Cu3SbS4 (P1)

This crystal was derived from Cu3SbS4 (I-42m) by rearranging the Cu and Sb atoms into a pattern of space group P1.

VASP relaxed the cell in r2SCAN, with PBE PAW potentials (S, Cu, Sb), a 500 eV cutoff, Gaussian smearing of 0.1 eV. That geometry also served for the hybrid HSE06 (VASP).

Computing times, on virtual CPUs of a shared Intel Xeon server
Method | k-points | One run
r2SCAN (VASP) | 6×6×5 | not given
r2SCAN (GPAW) | 6×6×5 | 24 min on 8 CPUs
HSE06 (VASP) | 6×6×6 | not given
PBEsol+DMFT (w2dynamics) | 6×6×4 | not given
One run is the wall time to compute the 16-atom cell from scratch, at fixed geometry with those k-points, plus any analysis of its bands, orbitals and charges, which differs between methods. HSE06 (VASP) takes its exact exchange from every second k-point along each axis. DMFT's k-points and times are for primitive cells, which can have fewer atoms, and one run covers its bands and all the iterations of its loop.

The cell's proportions changed by 24% as it relaxed. The formation energy's elemental references include the S8 molecule. HSE06 tends to make a metal's bands too wide and its moments too large, so a GGA is often nearer to measurement. The density of states is a broadened average over interpolated bands, and can be 20% or more from the value at the Fermi level itself.

The crystal is triclinic (P1). Its primitive cell in extended XYZ format, in Å:
16
Lattice="-3.0938 2.4275 -5.7395 2.4251 -2.4508 -5.4274 -5.5953 -4.9375 -0.3531" pbc="T T T"
S -7.233 -3.705 -4.649
S -1.393 -3.519 -3.976
S -5.001 -3.777 -7.552
S -1.093 -1.145 -1.169
S -4.443 -5.96 -4.426
S -4.773 -1.324 -4.782
S -4.335 -3.374 -1.662
S -1.754 -1.35 -7.046
Cu -6.116 -4.741 -11.384
Cu -5.857 -2.565 -3.197
Cu -3.029 0.019 -8.388
Cu -3.138 -4.722 -3.037
Cu -0.345 -0.142 -5.585
Cu -0.457 -4.72 -5.7
Sb -3.324 -3.034 -5.816
Sb -2.747 -0.542 -2.978

At 0 K, the machine-learned potential PET-MAD-S 1.6 finds no imaginary vibration in a supercell of 64 atoms. In r2SCAN another ordering, of space group Fmm2, lies 69 meV/atom lower.

Property | r2SCAN | HSE06
Formation energy (eV/atom) | −0.256 | n/a
Volume per atom (Å³) | 18.97 | n/a
Density of states within 0.4 eV of E_F (states/eV per atom) | 0.57 | 0.42

It has no band gap in r2SCAN, and the states at the Fermi level are mainly Cu d and S p. It has none in HSE06 either. Dynamical mean-field theory (PBEsol+DMFT in w2dynamics; U = 9.4 eV and J = 0.98 eV on Cu d; a static U of 3 eV on S p and 2 eV on Sb p) describes the paramagnet at 600 K. Such results depend on U and J, and some true Mott insulators stay metals. The paramagnet is a Fermi liquid. It has a mass enhancement of 1.0 and no large unscreened d moment.

A sample of this composition has been made, with a cell that fits I-42m (Goto et al., 2015).